Relaxed structures from a DFT study of P on Si's site in MoSi2 (P6222)

They can include metastable forms and reference structures, such as a clean host or a free molecule. Learned potentials proposed many of the starting structures, and made any amorphous part.

A periodic cell (Mo24PSi47, charge +1), relaxed in r2SCAN:
72
Lattice="0 -7.9397 -6.5772 0 -7.9397 6.5772 -9.1679 0 -6.5772" pbc="T T T"
Si -8.037 -8.602 -10.951
Mo -8.029 -9.928 -8.769
Si -5.71 -8.593 -8.769
Si -8.048 -7.283 -8.774
Mo -5.742 -5.958 -8.782
Si -8.008 -4.628 -8.777
P -9.151 -14.589 -6.582
Si -6.86 -13.194 -6.585
Si -6.866 -10.611 -6.582
Si -4.588 -9.238 -6.58
Mo -6.874 -7.94 -6.576
Mo -2.264 -7.924 -6.575
Si -9.158 -6.643 -6.579
Si -4.576 -6.638 -6.579
Si -6.883 -5.271 -6.582
Mo -9.164 -3.965 -6.574
Mo -4.583 -3.971 -6.573
Si -6.869 -2.67 -6.582
Si -5.715 -15.232 -4.392
Mo -8.04 -13.907 -4.428
Si -5.747 -12.561 -4.382
Si -8.008 -11.264 -4.391
Si -3.421 -11.258 -4.385
Mo -5.731 -9.927 -4.393
Mo -1.151 -9.918 -4.388
Si -8.036 -8.598 -4.394
Si -3.455 -8.593 -4.387
Si -5.714 -7.291 -4.389
Si -1.144 -7.295 -4.36
Mo -8.027 -5.953 -4.393
Mo -3.436 -5.957 -4.386
Si -5.748 -4.623 -4.386
Si -1.171 -4.617 -4.375
Si -8.006 -3.317 -4.389
Si -3.426 -3.317 -4.385
Mo -5.737 -1.983 -4.391
Si -3.463 -15.233 -2.188
Mo -1.132 -13.911 -2.162
Si -3.418 -12.563 -2.194
Si -5.756 -11.26 -2.194
Si -1.172 -11.263 -2.187
Mo -8.021 -9.922 -2.197
Mo -3.442 -9.929 -2.193
Si -5.709 -8.596 -2.192
Si -1.129 -8.598 -2.185
Si -8.035 -7.297 -2.222
Si -3.465 -7.293 -2.192
Mo -5.738 -5.961 -2.197
Mo -1.147 -5.954 -2.191
Si -7.993 -4.616 -2.202
Si -3.417 -4.625 -2.189
Si -5.752 -3.321 -2.193
Si -1.174 -3.32 -2.19
Mo -3.439 -1.986 -2.193
Si -2.321 -13.198 0.003
Mo 0.001 -11.94 0.002
Si -2.283 -10.61 0.001
Si -4.592 -9.237 0
Si -0.007 -9.238 -0.002
Mo -6.899 -7.925 0.005
Mo -2.292 -7.941 0.006
Si -4.575 -6.639 -0.002
Si -2.297 -5.271 0.002
Mo -4.578 -3.972 0.005
Si -2.282 -2.67 0.003
Si -0.007 -1.322 -0.004
Mo -1.144 -9.927 2.187
Si -3.455 -8.592 2.194
Si -1.132 -7.282 2.193
Mo -3.434 -5.956 2.198
Si -1.158 -4.627 2.201
Si -1.129 -8.602 4.375

A periodic cell (Mo54PSi107, charge +1), relaxed in r2SCAN:
162
Lattice="0 0 13.1544 13.7519 0 0 6.876 11.9095 0" pbc="T T T"
Mo 2.267 0.014 0.001
Si 9.168 1.3 0.003
P 13.752 1.284 -0.001
Si 6.875 2.67 0
Si 11.433 2.69 0.004
Mo 13.752 3.948 -0.001
Mo 9.166 3.971 0.001
Si 6.875 5.271 0
Si 11.46 5.273 0.002
Si 4.583 6.64 0
Si 9.167 6.64 0
Si 13.751 6.641 0
Mo 6.876 7.944 -0.001
Mo 16.044 7.94 -0.001
Si 13.752 9.24 0
Si 18.334 9.24 0.002
Si 6.875 10.583 0
Si 11.459 10.611 0.001
Si 16.044 10.611 -0.001
Si 3.457 0.647 2.185
Si 8.04 0.65 2.194
Si 12.609 0.642 2.224
Mo 5.728 1.984 2.192
Mo 10.319 1.982 2.195
Mo 14.88 1.971 2.154
Si 3.418 3.321 2.194
Si 7.999 3.32 2.194
Si 12.577 3.33 2.202
Si 5.749 4.62 2.192
Si 10.33 4.622 2.194
Si 14.914 4.617 2.186
Mo 3.436 5.953 2.192
Mo 8.02 5.955 2.193
Mo 12.607 5.953 2.19
Si 5.707 7.289 2.193
Si 10.294 7.289 2.192
Si 14.877 7.289 2.192
Si 8.044 8.586 2.192
Si 12.626 8.59 2.191
Si 17.207 8.589 2.194
Mo 10.31 9.926 2.189
Mo 14.899 9.925 2.192
Mo 19.478 9.931 2.191
Si 8.006 11.249 2.202
Si 12.586 11.259 2.192
Si 17.169 11.257 2.19
Si 5.708 0.648 4.383
Si 10.291 0.647 4.388
Si 1.125 0.656 4.38
Mo 3.426 1.982 4.374
Mo 8.021 1.985 4.384
Mo 12.605 1.987 4.386
Si 5.749 3.319 4.383
Si 10.331 3.32 4.388
Si 14.908 3.315 4.377
Si 3.414 4.618 4.384
Si 8 4.619 4.386
Si 12.584 4.623 4.389
Mo 5.728 5.954 4.384
Mo 10.311 5.954 4.384
Mo 14.895 5.951 4.381
Si 8.039 7.289 4.386
Si 12.625 7.289 4.384
Si 17.208 7.288 4.385
Si 5.707 8.588 4.385
Si 10.294 8.589 4.384
Si 14.877 8.588 4.385
Mo 8.018 9.925 4.382
Mo 12.604 9.924 4.382
Mo 17.188 9.923 4.386
Si 10.332 11.259 4.383
Si 14.917 11.259 4.385
Si 19.498 11.253 4.395
Mo 2.291 0 6.573
Mo 6.876 0 6.576
Mo 11.46 0 6.579
Si 4.582 1.302 6.574
Si 9.169 1.302 6.58
Si 13.751 1.3 6.577
Si 2.291 2.669 6.573
Si 6.875 2.668 6.578
Si 11.46 2.669 6.582
Mo 4.583 3.967 6.572
Mo 9.168 3.967 6.58
Mo 13.752 3.969 6.576
Si 6.876 5.271 6.577
Si 11.459 5.27 6.58
Si 16.044 5.27 6.574
Si 4.583 6.639 6.577
Si 9.168 6.638 6.578
Si 13.751 6.636 6.577
Mo 6.876 7.939 6.576
Mo 11.46 7.938 6.576
Mo 16.043 7.938 6.576
Si 9.168 9.239 6.576
Si 13.752 9.239 6.577
Si 18.335 9.239 6.578
Si 6.875 10.607 6.577
Si 11.459 10.608 6.576
Si 16.043 10.608 6.578
Si 3.459 0.648 8.765
Si 8.042 0.648 8.771
Si 12.625 0.656 8.773
Mo 5.729 1.985 8.771
Mo 10.324 1.982 8.781
Mo 14.897 1.987 8.768
Si 3.42 3.32 8.766
Si 8.002 3.319 8.771
Si 12.594 3.315 8.777
Si 5.75 4.619 8.768
Si 10.336 4.618 8.77
Si 14.918 4.624 8.765
Mo 3.439 5.954 8.771
Mo 8.023 5.955 8.771
Mo 12.607 5.951 8.774
Si 5.712 7.289 8.768
Si 10.295 7.288 8.769
Si 14.878 7.289 8.769
Si 8.043 8.588 8.769
Si 12.625 8.589 8.769
Si 17.208 8.589 8.77
Mo 5.732 9.925 8.773
Mo 10.315 9.924 8.769
Mo 14.898 9.924 8.773
Si 8.005 11.253 8.759
Si 12.586 11.259 8.768
Si 17.17 11.259 8.771
Si 1.141 0.641 10.93
Si 5.709 0.649 10.959
Si 10.293 0.647 10.969
Mo 3.431 1.982 10.96
Mo 8.023 1.984 10.963
Mo 12.622 1.971 11
Si 5.752 3.32 10.96
Si 10.332 3.321 10.96
Si 14.926 3.33 10.952
Si 3.42 4.621 10.96
Si 8.001 4.62 10.962
Si 12.588 4.617 10.967
Mo 5.73 5.955 10.962
Mo 10.314 5.953 10.963
Mo 14.896 5.953 10.965
Si 8.043 7.289 10.961
Si 12.626 7.29 10.961
Si 17.209 7.289 10.962
Si 5.706 8.586 10.962
Si 10.295 8.589 10.96
Si 14.876 8.59 10.963
Mo 8.025 9.931 10.964
Mo 12.603 9.926 10.963
Mo 17.192 9.926 10.965
Si 19.497 11.249 10.952
Si 10.334 11.258 10.963
Si 14.917 11.259 10.962
Mo 6.876 0.001 13.153
Mo 11.485 0.015 13.152
Si 4.583 1.3 13.151
Si 2.317 2.69 13.15
Mo 4.585 3.97 13.151
Si 16.043 5.273 13.153
Mo 11.46 7.94 13.153
Si 9.169 9.24 13.153

A periodic cell (Mo24PSi47, charge +1), relaxed in HSE06:
72
Lattice="0 -7.9397 -6.5772 0 -7.9397 6.5772 -9.1679 0 -6.5772" pbc="T T T"
Si -8.037 -8.602 -10.951
Mo -8.029 -9.928 -8.769
Si -5.71 -8.593 -8.769
Si -8.048 -7.283 -8.774
Mo -5.742 -5.958 -8.782
Si -8.008 -4.628 -8.777
P -9.151 -14.589 -6.582
Si -6.86 -13.194 -6.585
Si -6.866 -10.611 -6.582
Si -4.588 -9.238 -6.58
Mo -6.874 -7.94 -6.576
Mo -2.264 -7.924 -6.575
Si -9.158 -6.643 -6.579
Si -4.576 -6.638 -6.579
Si -6.883 -5.271 -6.582
Mo -9.164 -3.965 -6.574
Mo -4.583 -3.971 -6.573
Si -6.869 -2.67 -6.582
Si -5.715 -15.232 -4.392
Mo -8.04 -13.907 -4.428
Si -5.747 -12.561 -4.382
Si -8.008 -11.264 -4.391
Si -3.421 -11.258 -4.385
Mo -5.731 -9.927 -4.393
Mo -1.151 -9.918 -4.388
Si -8.036 -8.598 -4.394
Si -3.455 -8.593 -4.387
Si -5.714 -7.291 -4.389
Si -1.144 -7.295 -4.36
Mo -8.027 -5.953 -4.393
Mo -3.436 -5.957 -4.386
Si -5.748 -4.623 -4.386
Si -1.171 -4.617 -4.375
Si -8.006 -3.317 -4.389
Si -3.426 -3.317 -4.385
Mo -5.737 -1.983 -4.391
Si -3.463 -15.233 -2.188
Mo -1.132 -13.911 -2.162
Si -3.418 -12.563 -2.194
Si -5.756 -11.26 -2.194
Si -1.172 -11.263 -2.187
Mo -8.021 -9.922 -2.197
Mo -3.442 -9.929 -2.193
Si -5.709 -8.596 -2.192
Si -1.129 -8.598 -2.185
Si -8.035 -7.297 -2.222
Si -3.465 -7.293 -2.192
Mo -5.738 -5.961 -2.197
Mo -1.147 -5.954 -2.191
Si -7.993 -4.616 -2.202
Si -3.417 -4.625 -2.189
Si -5.752 -3.321 -2.193
Si -1.174 -3.32 -2.19
Mo -3.439 -1.986 -2.193
Si -2.321 -13.198 0.003
Mo 0.001 -11.94 0.002
Si -2.283 -10.61 0.001
Si -4.592 -9.237 0
Si -0.007 -9.238 -0.002
Mo -6.899 -7.925 0.005
Mo -2.292 -7.941 0.006
Si -4.575 -6.639 -0.002
Si -2.297 -5.271 0.002
Mo -4.578 -3.972 0.005
Si -2.282 -2.67 0.003
Si -0.007 -1.322 -0.004
Mo -1.144 -9.927 2.187
Si -3.455 -8.592 2.194
Si -1.132 -7.282 2.193
Mo -3.434 -5.956 2.198
Si -1.158 -4.627 2.201
Si -1.129 -8.602 4.375

A periodic cell (Mo24PSi47, net moment 1 μB), relaxed in HSE06:
72
Lattice="0 -7.9397 -6.5772 0 -7.9397 6.5772 -9.1679 0 -6.5772" pbc="T T T"
Si -8.046 -8.593 -10.952
Mo -8.023 -9.926 -8.767
Si -5.709 -8.59 -8.767
Si -8.045 -7.279 -8.778
Mo -5.737 -5.958 -8.767
Si -8.009 -4.635 -8.782
P -9.151 -14.587 -6.594
Si -6.861 -13.195 -6.586
Si -6.863 -10.609 -6.583
Si -4.584 -9.234 -6.58
Mo -6.872 -7.934 -6.576
Mo -2.266 -7.924 -6.575
Si -9.16 -6.645 -6.58
Si -4.572 -6.636 -6.577
Si -6.886 -5.269 -6.584
Mo -4.583 -3.968 -6.566
Si -6.872 -2.672 -6.584
Si -5.72 -15.231 -4.385
Mo -8.04 -13.914 -4.442
Si -5.752 -12.554 -4.38
Si -8.001 -11.272 -4.395
Si -3.422 -11.26 -4.383
Mo -5.726 -9.923 -4.404
Mo -1.157 -9.933 -4.399
Si -8.034 -8.598 -4.395
Si -3.451 -8.59 -4.385
Si -5.709 -7.295 -4.388
Si -1.137 -7.303 -4.359
Mo -8.028 -5.952 -4.394
Mo -3.43 -5.953 -4.389
Si -5.751 -4.619 -4.386
Si -1.165 -4.621 -4.377
Si -8.008 -3.319 -4.389
Si -3.424 -3.319 -4.382
Mo -5.741 -1.981 -4.392
Si -3.462 -15.231 -2.186
Mo -1.131 -13.913 -2.16
Si -3.419 -12.562 -2.191
Si -5.756 -11.258 -2.196
Si -1.171 -11.26 -2.188
Mo -8.027 -9.923 -2.196
Mo -3.445 -9.926 -2.18
Si -5.711 -8.599 -2.193
Si -1.13 -8.6 -2.187
Si -8.037 -7.3 -2.222
Si -3.465 -7.293 -2.19
Mo -5.736 -5.958 -2.197
Mo -1.156 -5.953 -2.18
Si -7.989 -4.611 -2.201
Si -3.415 -4.626 -2.188
Si -5.752 -3.32 -2.192
Si -1.175 -3.324 -2.19
Mo -3.437 -1.986 -2.189
Si -2.317 -13.192 0.003
Mo 0 -11.926 -0.006
Si -2.283 -10.609 0.002
Si -4.595 -9.239 0.002
Si -0.007 -9.236 -0.007
Mo -6.9 -7.93 0
Mo -2.292 -7.941 0.012
Si -4.578 -6.642 0
Si -2.301 -5.275 0.005
Mo -4.576 -3.977 0.003
Mo -0.001 -3.968 0.004
Si -2.282 -2.674 0
Si -0.01 -1.323 0.001
Mo -1.141 -9.925 2.184
Si -3.458 -8.589 2.196
Si -1.131 -7.286 2.195
Mo -3.439 -5.958 2.195
Si -1.162 -4.626 2.202
Si -1.124 -8.603 4.376

A periodic cell (Mo24PSi47, charge +1), relaxed in DD-RSH-CAM:
72
Lattice="0 -7.9397 -6.5772 0 -7.9397 6.5772 -9.1679 0 -6.5772" pbc="T T T"
Si -8.037 -8.602 -10.951
Mo -8.029 -9.928 -8.769
Si -5.71 -8.593 -8.769
Si -8.048 -7.283 -8.774
Mo -5.742 -5.958 -8.782
Si -8.008 -4.628 -8.777
P -9.151 -14.589 -6.582
Si -6.86 -13.194 -6.585
Si -6.866 -10.611 -6.582
Si -4.588 -9.238 -6.58
Mo -6.874 -7.94 -6.576
Mo -2.264 -7.924 -6.575
Si -9.158 -6.643 -6.579
Si -4.576 -6.638 -6.579
Si -6.883 -5.271 -6.582
Mo -9.164 -3.965 -6.574
Mo -4.583 -3.971 -6.573
Si -6.869 -2.67 -6.582
Si -5.715 -15.232 -4.392
Mo -8.04 -13.907 -4.428
Si -5.747 -12.561 -4.382
Si -8.008 -11.264 -4.391
Si -3.421 -11.258 -4.385
Mo -5.731 -9.927 -4.393
Mo -1.151 -9.918 -4.388
Si -8.036 -8.598 -4.394
Si -3.455 -8.593 -4.387
Si -5.714 -7.291 -4.389
Si -1.144 -7.295 -4.36
Mo -8.027 -5.953 -4.393
Mo -3.436 -5.957 -4.386
Si -5.748 -4.623 -4.386
Si -1.171 -4.617 -4.375
Si -8.006 -3.317 -4.389
Si -3.426 -3.317 -4.385
Mo -5.737 -1.983 -4.391
Si -3.463 -15.233 -2.188
Mo -1.132 -13.911 -2.162
Si -3.418 -12.563 -2.194
Si -5.756 -11.26 -2.194
Si -1.172 -11.263 -2.187
Mo -8.021 -9.922 -2.197
Mo -3.442 -9.929 -2.193
Si -5.709 -8.596 -2.192
Si -1.129 -8.598 -2.185
Si -8.035 -7.297 -2.222
Si -3.465 -7.293 -2.192
Mo -5.738 -5.961 -2.197
Mo -1.147 -5.954 -2.191
Si -7.993 -4.616 -2.202
Si -3.417 -4.625 -2.189
Si -5.752 -3.321 -2.193
Si -1.174 -3.32 -2.19
Mo -3.439 -1.986 -2.193
Si -2.321 -13.198 0.003
Mo 0.001 -11.94 0.002
Si -2.283 -10.61 0.001
Si -4.592 -9.237 0
Si -0.007 -9.238 -0.002
Mo -6.899 -7.925 0.005
Mo -2.292 -7.941 0.006
Si -4.575 -6.639 -0.002
Si -2.297 -5.271 0.002
Mo -4.578 -3.972 0.005
Si -2.282 -2.67 0.003
Si -0.007 -1.322 -0.004
Mo -1.144 -9.927 2.187
Si -3.455 -8.592 2.194
Si -1.132 -7.282 2.193
Mo -3.434 -5.956 2.198
Si -1.158 -4.627 2.201
Si -1.129 -8.602 4.375

A periodic cell (Mo24PSi47, net moment 1 μB), relaxed in DD-RSH-CAM:
72
Lattice="0 -7.9397 -6.5772 0 -7.9397 6.5772 -9.1679 0 -6.5772" pbc="T T T"
Si -8.046 -8.593 -10.952
Mo -8.023 -9.926 -8.767
Si -5.709 -8.59 -8.767
Si -8.045 -7.279 -8.778
Mo -5.737 -5.958 -8.767
Si -8.009 -4.635 -8.782
P -9.151 -14.587 -6.594
Si -6.861 -13.195 -6.586
Si -6.863 -10.609 -6.583
Si -4.584 -9.234 -6.58
Mo -6.872 -7.934 -6.576
Mo -2.266 -7.924 -6.575
Si -9.16 -6.645 -6.58
Si -4.572 -6.636 -6.577
Si -6.886 -5.269 -6.584
Mo -4.583 -3.968 -6.566
Si -6.872 -2.672 -6.584
Si -5.72 -15.231 -4.385
Mo -8.04 -13.914 -4.442
Si -5.752 -12.554 -4.38
Si -8.001 -11.272 -4.395
Si -3.422 -11.26 -4.383
Mo -5.726 -9.923 -4.404
Mo -1.157 -9.933 -4.399
Si -8.034 -8.598 -4.395
Si -3.451 -8.59 -4.385
Si -5.709 -7.295 -4.388
Si -1.137 -7.303 -4.359
Mo -8.028 -5.952 -4.394
Mo -3.43 -5.953 -4.389
Si -5.751 -4.619 -4.386
Si -1.165 -4.621 -4.377
Si -8.008 -3.319 -4.389
Si -3.424 -3.319 -4.382
Mo -5.741 -1.981 -4.392
Si -3.462 -15.231 -2.186
Mo -1.131 -13.913 -2.16
Si -3.419 -12.562 -2.191
Si -5.756 -11.258 -2.196
Si -1.171 -11.26 -2.188
Mo -8.027 -9.923 -2.196
Mo -3.445 -9.926 -2.18
Si -5.711 -8.599 -2.193
Si -1.13 -8.6 -2.187
Si -8.037 -7.3 -2.222
Si -3.465 -7.293 -2.19
Mo -5.736 -5.958 -2.197
Mo -1.156 -5.953 -2.18
Si -7.989 -4.611 -2.201
Si -3.415 -4.626 -2.188
Si -5.752 -3.32 -2.192
Si -1.175 -3.324 -2.19
Mo -3.437 -1.986 -2.189
Si -2.317 -13.192 0.003
Mo 0 -11.926 -0.006
Si -2.283 -10.609 0.002
Si -4.595 -9.239 0.002
Si -0.007 -9.236 -0.007
Mo -6.9 -7.93 0
Mo -2.292 -7.941 0.012
Si -4.578 -6.642 0
Si -2.301 -5.275 0.005
Mo -4.576 -3.977 0.003
Mo -0.001 -3.968 0.004
Si -2.282 -2.674 0
Si -0.01 -1.323 0.001
Mo -1.141 -9.925 2.184
Si -3.458 -8.589 2.196
Si -1.131 -7.286 2.195
Mo -3.439 -5.958 2.195
Si -1.162 -4.626 2.202
Si -1.124 -8.603 4.376
